Relaxed structures: Mg3Zn2O5

One point defect at a time was put into Mg3Zn2O5: Zn-on-Mg antisite (site 2 of 2); Zn vacancy. The perfect cell has 50 atoms. Its lattice was held, and the atoms relaxed.

A neutral Zn-on-Mg antisite (site 2 of 2) in Mg3Zn2O5 (I4/mmm), 50-atom cell, relaxed in r2SCAN:
{"group": "I4/m", "cell": {"a": 6.691, "c": 21.164}, "sites": [["Mg", "4e", 0, 0, 0.4004], ["Mg", "8h", 0.1019, 0.2996, 0.5], ["Mg", "16i", 0.0997, 0.2999, 0.0997], ["O", "2b", 0, 0, 0.5], ["O", "4e", 0, 0, 0.0999], ["O", "4e", 0, 0, 0.3011], ["O", "8h", 0.101, 0.3035, 0], ["O", "16i", 0.1002, 0.3002, 0.1991], ["O", "16i", 0.1006, 0.3, 0.4013], ["Zn", "2a", 0, 0, 0], ["Zn", "4e", 0, 0, 0.2006], ["Zn", "16i", 0.1002, 0.3003, 0.3003]]}

A neutral Zn-on-Mg antisite (site 2 of 2) in Mg3Zn2O5 (I4/mmm), 50-atom cell, relaxed in PBEsol:
{"group": "I4/m", "cell": {"a": 6.701, "c": 21.168}, "sites": [["Mg", "4e", 0, 0, 0.4001], ["Mg", "8h", 0.1023, 0.2997, 0.5], ["Mg", "16i", 0.0997, 0.2997, 0.0999], ["O", "2b", 0, 0, 0.5], ["O", "4e", 0, 0, 0.1001], ["O", "4e", 0, 0, 0.3009], ["O", "8h", 0.1009, 0.3034, 0], ["O", "16i", 0.1002, 0.3002, 0.1994], ["O", "16i", 0.1006, 0.3001, 0.4011], ["Zn", "2a", 0, 0, 0], ["Zn", "4e", 0, 0, 0.2008], ["Zn", "16i", 0.1002, 0.3003, 0.3001]]}

A neutral Zn vacancy in Mg3Zn2O5 (I4/mmm), 50-atom cell, spin-polarized, relaxed in r2SCAN:
{"group": "I4", "cell": {"a": 6.691, "c": 21.164}, "sites": [["Mg", "2a", 0, 0, 0.302], ["Mg", "2a", 0, 0, 0.4993], ["Mg", "2a", 0, 0, 0.8995], ["Mg", "8c", 0.0965, 0.2926, 0.0004], ["Mg", "8c", 0.1003, 0.301, 0.8006], ["Mg", "8c", 0.1004, 0.301, 0.4003], ["O", "2a", 0, 0, 0.2055], ["O", "2a", 0, 0, 0.4003], ["O", "2a", 0, 0, 0.6001], ["O", "2a", 0, 0, 0.8002], ["O", "2a", 0, 0, 0.9943], ["O", "8c", 0.1006, 0.3009, 0.3008], ["O", "8c", 0.1008, 0.3015, 0.8994], ["O", "8c", 0.102, 0.2998, 0.499], ["O", "8c", 0.1026, 0.2999, 0.7011], ["O", "8c", 0.1111, 0.3229, 0.1002], ["Zn", "2a", 0, 0, 0.7005], ["Zn", "8c", 0.0964, 0.2933, 0.1989], ["Zn", "8c", 0.1128, 0.3027, 0.5988]]}

A neutral Zn vacancy in Mg3Zn2O5 (I4/mmm), 50-atom cell, spin-polarized, relaxed in PBEsol:
{"group": "I4", "cell": {"a": 6.701, "c": 21.168}, "sites": [["Mg", "2a", 0, 0, 0.3017], ["Mg", "2a", 0, 0, 0.4997], ["Mg", "2a", 0, 0, 0.8995], ["Mg", "8c", 0.0966, 0.2927, 0.0007], ["Mg", "8c", 0.1003, 0.3009, 0.8003], ["Mg", "8c", 0.1004, 0.301, 0.4003], ["O", "2a", 0, 0, 0.2051], ["O", "2a", 0, 0, 0.4003], ["O", "2a", 0, 0, 0.6005], ["O", "2a", 0, 0, 0.8], ["O", "2a", 0, 0, 0.9946], ["O", "8c", 0.1006, 0.301, 0.3005], ["O", "8c", 0.1008, 0.3016, 0.8994], ["O", "8c", 0.1018, 0.2998, 0.4992], ["O", "8c", 0.1026, 0.2998, 0.7008], ["O", "8c", 0.1115, 0.3234, 0.1006], ["Zn", "2a", 0, 0, 0.7003], ["Zn", "8c", 0.0963, 0.2931, 0.1988], ["Zn", "8c", 0.1127, 0.3025, 0.599]]}
